Computed properties of Ti3Ga2 (P4/mbm)

This crystal was derived from Hf3Si2 (P4/mbm) by replacing Si by Ga, then replacing Hf by Ti.

We optimised the atoms and lattice with plane-wave r2SCAN in our DFT code, keeping the symmetry. For comparison we relaxed it with the hybrid HSE06 (our DFT code), the machine-learned potential PET-OMAD-S and the hybrid HSE03 (our DFT code).

Computing times, on virtual CPUs of a shared AMD EPYC server
Method | k-points | One run
r2SCAN (our DFT code) | 4×4×9 | 37 s on 1 CPU
r2SCAN (VASP) | 4×4×9 | not given
r2SCAN+SOC (our DFT code) | 4×4×9 | 42 s on 2 CPUs
HSE03 (our DFT code) | 4×4×9 | 58 s on 4 CPUs
HSE06 (our DFT code) | 4×4×9 | 59 s on 4 CPUs
PET-OMAD-S | n/a | under 1 s on 1 CPU
One run is the wall time to compute the 10-atom cell from scratch, at fixed geometry with those k-points, plus any analysis of its bands, orbitals and charges, which differs between methods.

HSE06 tends to make a metal's bands too wide and its moments too large, so a GGA is often nearer to measurement. HSE03 tends to make a metal's bands too wide and its moments too large, so a GGA is often nearer to measurement. HSE03 is the screened hybrid HSE with about the range that was first printed for it, which is shorter than HSE06's. The density of states is a broadened average over interpolated bands, and can be 20% or more from the value at the Fermi level itself.

data_Ti3Ga2
_symmetry_space_group_name_H-M 'P4/mbm'
_symmetry_Int_Tables_number 127
_cell_length_a 6.991
_cell_length_b 6.991
_cell_length_c 3.33
_cell_angle_alpha 90
_cell_angle_beta 90
_cell_angle_gamma 90
loop_
_atom_site_label
_atom_site_fract_x
_atom_site_fract_y
_atom_site_fract_z
Ga1 0.1265 0.3735 0
Ti1 0 0 0
Ti2 0.3251 0.1749 0.5

At 0 K, LDA in our DFT code finds no imaginary vibration at the zone centre, though PET-OMAD-S finds it unstable, with imaginary vibration in a supercell of 20 atoms (down to 51i cm⁻¹).

Property | r2SCAN | HSE06 | PET-OMAD-S | HSE03
Formation energy (eV/atom) | −0.456 | −0.415 | −0.454 | n/a
Volume per atom (Å³) | 16.28 | 16.17 | 15.96 | 16.23
Bulk modulus (GPa) | n/a | 135 | 119 | 132
Density of states at E_F (states/eV per atom) | 1.17 | 0.75 | n/a | 0.88
Shear modulus (GPa) | n/a | 90 | 73 | 77
Debye temperature from elasticity (K) | n/a | 514 | 462 | 476
Highest phonon at Γ (cm⁻¹) | n/a | 350 | 329 | 345

It has no band gap in r2SCAN, and the states at the Fermi level are mainly Ti d. It has none in HSE03 or HSE06 either.